Relaxed structures: Ti5In3

In Ti5In3, every In atom was replaced by Cd, Tl or Pb. Each began in the structure of Ti5In3, and the atoms and the lattice relaxed within its symmetry.

Ti5Cd3 (Cmmm), held on the lattice of Ti5In3, relaxed in PBEsol (VASP):
{"group": "Cmmm", "cell": {"a": 8.349, "b": 8.404, "c": 4.108}, "sites": [["Cd", "2b", 0, 0.5, 0], ["Cd", "4h", 0.2481, 0.5, 0.5], ["Ti", "2a", 0, 0, 0], ["Ti", "4e", 0.25, 0.25, 0], ["Ti", "4j", 0, 0.2361, 0.5]]}
